Relaxed structures: GeO2

Hydrostatic pressure was applied to GeO2. The atoms and the lattice relaxed at each pressure.

GeO2 (P42/mnm), at 15 GPa, relaxed in PBEsol (VASP):
{"group": "P4_2/mnm", "cell": {"a": 4.324, "c": 2.857}, "sites": [["Ge", "2a", 0, 0, 0], ["O", "4f", 0.1955, 0.8045, 0.5]]}
